Relaxed structures: In4Al2P5Sb

In In4Al2P5Sb, one P atom in 10 (site 5 of 5) was replaced by Si, S or As. All runs used one cell of 24 atoms, in which the atoms and the lattice relaxed.

Si substituting for P (site 5 of 5) in In4Al2P5Sb (P1), 1 in 10, spin-polarized, relaxed in r2SCAN:
24
Lattice="2.375 4.1672 -6.7326 -2.371 4.1567 6.7276 10.865 -2.0757 0.067" pbc="T T T"
P 4.872 4.157 -5.734
Sb 11.632 2.09 -4.605
Al 5.189 2.096 -4.459
P 7.414 2.092 -3.631
Al 1.418 2.089 -3.212
Al 1.286 6.248 -3.179
P 3.671 2.083 -2.584
In 8.057 4.169 -2.264
Si 10.503 0.002 -1.464
P 10.535 4.164 -1.399
In 4.027 4.176 -1.118
P 6.401 0.001 -0.298
P 6.426 4.167 -0.294
In 0.185 4.147 -0.086
P 2.521 4.172 1.002
In 6.627 2.081 1.142
In 6.653 6.25 1.138
Sb 9.246 2.087 2.126
Al 2.764 2.072 2.274
P 5.004 2.076 3.1
P 1.21 2.08 4.14
In 5.671 4.159 4.46
In 1.639 4.148 5.619
In -2.199 4.169 6.637

Si substituting for P (site 5 of 5) in In4Al2P5Sb (P1), 1 in 10, spin-polarized, relaxed in PBEsol:
24
Lattice="2.3635 4.1447 -6.694 -2.3645 4.1462 6.6946 10.8269 -2.074 0.0658" pbc="T T T"
P 4.851 4.136 -5.707
Sb 11.585 2.068 -4.58
Al 5.168 2.082 -4.44
P 7.387 2.079 -3.605
Al 1.413 2.071 -3.187
Al 1.274 6.22 -3.155
P 3.665 2.07 -2.564
In 8.03 4.146 -2.247
Si 10.457 0 -1.454
P 10.486 4.141 -1.379
In 4.013 4.157 -1.112
P 6.381 -0.004 -0.296
P 6.402 4.148 -0.29
In 0.184 4.129 -0.081
P 2.513 4.156 0.995
In 6.597 2.069 1.138
In 6.624 6.22 1.137
Sb 9.207 2.077 2.111
Al 2.75 2.064 2.258
P 4.985 2.066 3.09
P 1.205 2.074 4.122
In 5.646 4.142 4.436
In 1.635 4.132 5.591
In -2.192 4.16 6.603

S substituting for P (site 5 of 5) in In4Al2P5Sb (P1), 1 in 10, relaxed in r2SCAN:
24
Lattice="2.3472 4.1799 -6.7891 -2.3588 4.1633 6.7749 10.8148 -2.1009 0.0823" pbc="T T T"
P 4.873 4.166 -5.768
Sb 11.551 2.067 -4.613
Al 5.107 2.093 -4.478
P 7.358 2.114 -3.689
Al 1.293 2.085 -3.218
Al 1.289 6.252 -3.235
P 3.573 2.082 -2.603
In 7.999 4.172 -2.289
S 10.568 -0.008 -1.382
P 10.484 4.153 -1.441
In 3.984 4.171 -1.149
P 6.396 -0.01 -0.305
P 6.381 4.161 -0.315
In 0.183 4.263 -0.008
In 0.181 8.265 -0.027
P 2.528 4.164 1.017
In 6.608 2.079 1.123
In 6.608 6.246 1.115
Sb 9.193 2.056 2.174
Al 2.755 2.071 2.302
P 5.008 2.054 3.102
P 1.226 2.076 4.173
In 5.571 4.176 4.433
In 1.633 4.16 5.639

S substituting for P (site 5 of 5) in In4Al2P5Sb (P1), 1 in 10, relaxed in PBEsol:
24
Lattice="2.3381 4.1657 -6.7604 -2.351 4.1473 6.7447 10.7596 -2.0951 0.0764" pbc="T T T"
P 4.86 4.151 -5.75
Sb 11.491 2.056 -4.599
Al 5.076 2.084 -4.465
P 7.325 2.104 -3.674
Al 1.278 2.076 -3.195
Al 1.285 6.229 -3.219
P 3.557 2.073 -2.588
In 7.962 4.157 -2.288
S 10.485 -0.012 -1.372
P 10.424 4.138 -1.437
In 3.965 4.156 -1.152
P 6.371 -0.011 -0.308
P 6.351 4.145 -0.322
In 0.18 4.25 -0.01
In 0.179 8.235 -0.026
P 2.519 4.147 1.004
In 6.569 2.072 1.11
In 6.57 6.221 1.102
Sb 9.141 2.045 2.158
Al 2.737 2.065 2.284
P 4.986 2.048 3.088
P 1.225 2.068 4.157
In 5.55 4.16 4.412
In 1.628 4.144 5.609

As substituting for P (site 5 of 5) in In4Al2P5Sb (P1), 1 in 10, relaxed in r2SCAN:
24
Lattice="2.3842 4.1665 -6.8051 -2.3848 4.1674 6.8055 10.7835 -2.0843 0.0187" pbc="T T T"
P 4.886 4.162 -5.813
Sb 11.571 2.088 -4.693
Al 5.147 2.088 -4.517
P 7.388 2.093 -3.701
Al 1.331 2.084 -3.279
Al 1.288 6.25 -3.233
P 3.607 2.083 -2.64
In 8.009 4.167 -2.306
As 10.474 0 -1.478
P 10.483 4.165 -1.473
In 3.987 4.168 -1.164
P 6.363 0 -0.322
P 6.38 4.167 -0.33
In 0.154 4.202 -0.032
P 2.515 4.173 0.995
In 6.596 2.086 1.117
In 6.601 6.247 1.116
Sb 9.185 2.078 2.111
Al 2.739 2.079 2.286
P 4.987 2.072 3.101
P 1.198 2.084 4.17
In 5.562 4.165 4.477
In 1.592 4.166 5.646
In -2.238 4.132 6.77

As substituting for P (site 5 of 5) in In4Al2P5Sb (P1), 1 in 10, relaxed in PBEsol:
24
Lattice="2.3769 4.1513 -6.774 -2.3779 4.1529 6.7746 10.7413 -2.0774 0.015" pbc="T T T"
P 4.872 4.147 -5.794
Sb 11.523 2.082 -4.677
Al 5.128 2.081 -4.502
P 7.363 2.086 -3.683
Al 1.329 2.076 -3.263
Al 1.283 6.228 -3.213
P 3.6 2.075 -2.626
In 7.981 4.151 -2.297
As 10.428 -0.001 -1.471
P 10.436 4.149 -1.462
In 3.974 4.153 -1.163
P 6.34 -0.001 -0.322
P 6.356 4.152 -0.33
In 0.155 4.187 -0.03
P 2.509 4.159 0.984
In 6.564 2.078 1.11
In 6.569 6.224 1.108
Sb 9.144 2.069 2.097
Al 2.724 2.072 2.269
P 4.967 2.063 3.088
P 1.196 2.077 4.152
In 5.537 4.149 4.453
In 1.586 4.15 5.616
In -2.231 4.116 6.74
